Relaxed structures: Ta2W3Mo

The amount of Bi in Ta2W3Mo was varied, by putting it in place of one W atom (next to 2 Ta and 6 W) in cells of 24 and 12 atoms. In each cell the atoms and the lattice relaxed.

Bi substituting for W (next to 2 Ta and 6 W) in Ta2W3Mo (Cmm2), 8.33% Bi, relaxed in PBEsol (VASP):
24
Lattice="3.2053 4.55 0 -3.2053 4.55 0 3.2053 0 13.5928" pbc="T T T"
W 1.603 2.275 0.024
W 0 4.55 0.019
W 1.603 6.825 0.024
Mo 0 2.263 2.176
Mo -1.602 4.55 2.19
Mo 1.602 4.55 2.19
Mo 0 6.838 2.176
Ta 1.603 2.275 4.439
Ta 0 4.55 4.386
Ta 3.205 4.55 4.428
Ta 1.603 6.825 4.439
Ta -1.532 4.55 6.741
Ta 1.532 4.55 6.741
Ta 3.205 2.289 6.85
Ta 3.205 6.811 6.85
Bi 3.205 4.55 9.053
W 1.603 2.275 9.17
W 0 4.55 9.181
W 1.603 6.825 9.17
W 3.205 2.294 11.397
W 1.577 4.55 11.446
W 4.833 4.55 11.446
W 3.205 6.806 11.397
W 0 4.55 13.587

Bi substituting for W (next to 2 Ta and 6 W) in Ta2W3Mo (Cmm2), 16.7% Bi, relaxed in PBEsol (VASP):
12
Lattice="3.2376 0 0 0 -4.5366 0 1.6188 2.2683 -13.754" pbc="T T T"
W 1.619 -2.268 -13.696
W 3.238 0 -13.716
Mo 3.238 -2.268 -11.543
Mo 1.619 0 -11.546
Ta 1.619 -2.268 -9.333
Ta 3.238 0 -9.283
Ta 3.238 -2.268 -7.065
Ta 1.619 0 -6.862
Bi 1.619 -2.268 -4.609
W 3.238 0 -4.391
W 3.238 -2.268 -2.106
W 1.619 0 -2.128
